Relaxed structures: Cu4TiGeSe6

Superlattices of Cu4TiGeSe6 and Cu4TiGeS6 were built with (001) interfaces. Each has n planes of Se and then n of S, and n was varied. Indices refer to the conventional cell of the ordered crystal (Cm). Each stands free: its atoms and lattice relaxed, so the two kinds of layer share one in-plane lattice. The two pure crystals are given unstrained, in the same structure.

Cu4TiGeSe6 (Cm), relaxed in PBEsol (VASP):
{"group": "Cm", "cell": {"a": 6.807, "b": 11.569, "c": 6.773, "beta": 107.99}, "sites": [["Cu", "4b", 0.4991, 0.3322, 0.4981], ["Cu", "4b", 0.4996, 0.17, 0.0025], ["Ge", "2a", 0.4831, 0, 0.5181], ["Se", "2a", 0.3635, 0.5, 0.6202], ["Se", "2a", 0.3836, 0, 0.137], ["Se", "4b", 0.3638, 0.1725, 0.6348], ["Se", "4b", 0.3684, 0.3356, 0.1289], ["Ti", "2a", 0.0006, 0, 0.0035]]}

Cu4TiGeSe3S3 (Cm), 1 + 1 superlattice, relaxed in PBEsol (VASP):
{"group": "Cm", "cell": {"a": 6.703, "b": 11.241, "c": 6.479, "beta": 108.38}, "sites": [["Cu", "4b", 0.0129, 0.3301, 0.9816], ["Cu", "4b", 0.4945, 0.3378, 0.5351], ["Ge", "2a", 0.4979, 0, 0.4806], ["S", "2a", 0.1178, 0.5, 0.8562], ["S", "4b", 0.1581, 0.1654, 0.8888], ["Se", "2a", 0.112, 0, 0.3536], ["Se", "4b", 0.1273, 0.3236, 0.372], ["Ti", "2a", 0.4941, 0.5, 0.947]]}

Cu4TiGeSe3S3 (Cm), 2 + 2 superlattice, relaxed in r2SCAN (VASP):
{"group": "Cm", "cell": {"a": 6.665, "b": 11.337, "c": 12.908, "beta": 101.15}, "sites": [["Cu", "4b", 0.0063, 0.1689, 0.5143], ["Cu", "4b", 0.2466, 0.3331, 0.7509], ["Cu", "4b", 0.251, 0.169, 0.2523], ["Cu", "4b", 0.4914, 0.1695, 0.9833], ["Ge", "2a", 0.2254, 0, 0.7447], ["Ge", "2a", 0.2259, 0.5, 0.2377], ["S", "2a", 0.0443, 0.5, 0.6973], ["S", "2a", 0.3064, 0, 0.9262], ["S", "4b", 0.0542, 0.1663, 0.6917], ["S", "4b", 0.3018, 0.3354, 0.9322], ["Se", "2a", 0.0529, 0, 0.1806], ["Se", "2a", 0.3169, 0.5, 0.4312], ["Se", "4b", 0.0456, 0.329, 0.1759], ["Se", "4b", 0.31, 0.1645, 0.4395], ["Ti", "2a", 0.0069, 0.5, 0.5104], ["Ti", "2a", 0.4846, 0.5, 0.9841]]}

Cu4TiGeSe3S3 (Cm), 2 + 2 superlattice, relaxed in PBEsol (VASP):
{"group": "Cm", "cell": {"a": 6.618, "b": 11.241, "c": 12.827, "beta": 101.35}, "sites": [["Cu", "4b", 0.0054, 0.1704, 0.515], ["Cu", "4b", 0.2497, 0.3339, 0.7517], ["Cu", "4b", 0.2514, 0.1679, 0.2523], ["Cu", "4b", 0.4884, 0.1694, 0.9837], ["Ge", "2a", 0.2266, 0, 0.7446], ["Ge", "2a", 0.2271, 0.5, 0.2371], ["S", "2a", 0.0491, 0.5, 0.6978], ["S", "2a", 0.3077, 0, 0.9278], ["S", "4b", 0.0539, 0.169, 0.6918], ["S", "4b", 0.2969, 0.3342, 0.9324], ["Se", "2a", 0.0555, 0, 0.1776], ["Se", "2a", 0.3215, 0.5, 0.432], ["Se", "4b", 0.0438, 0.3268, 0.1752], ["Se", "4b", 0.3081, 0.1635, 0.4393], ["Ti", "2a", 0.012, 0.5, 0.5115], ["Ti", "2a", 0.4829, 0.5, 0.9812]]}

Cu4TiGeS6 (Cm), relaxed in PBEsol (VASP):
{"group": "Cm", "cell": {"a": 6.451, "b": 10.944, "c": 6.419, "beta": 107.81}, "sites": [["Cu", "4b", 0.0003, 0.3307, 0.0031], ["Cu", "4b", 0.4988, 0.3335, 0.498], ["Ge", "2a", 0.4835, 0, 0.5174], ["S", "2a", 0.3574, 0.5, 0.6191], ["S", "2a", 0.3839, 0, 0.1422], ["S", "4b", 0.3658, 0.1698, 0.6328], ["S", "4b", 0.369, 0.3358, 0.129], ["Ti", "2a", 0.4999, 0.5, 0.0032]]}
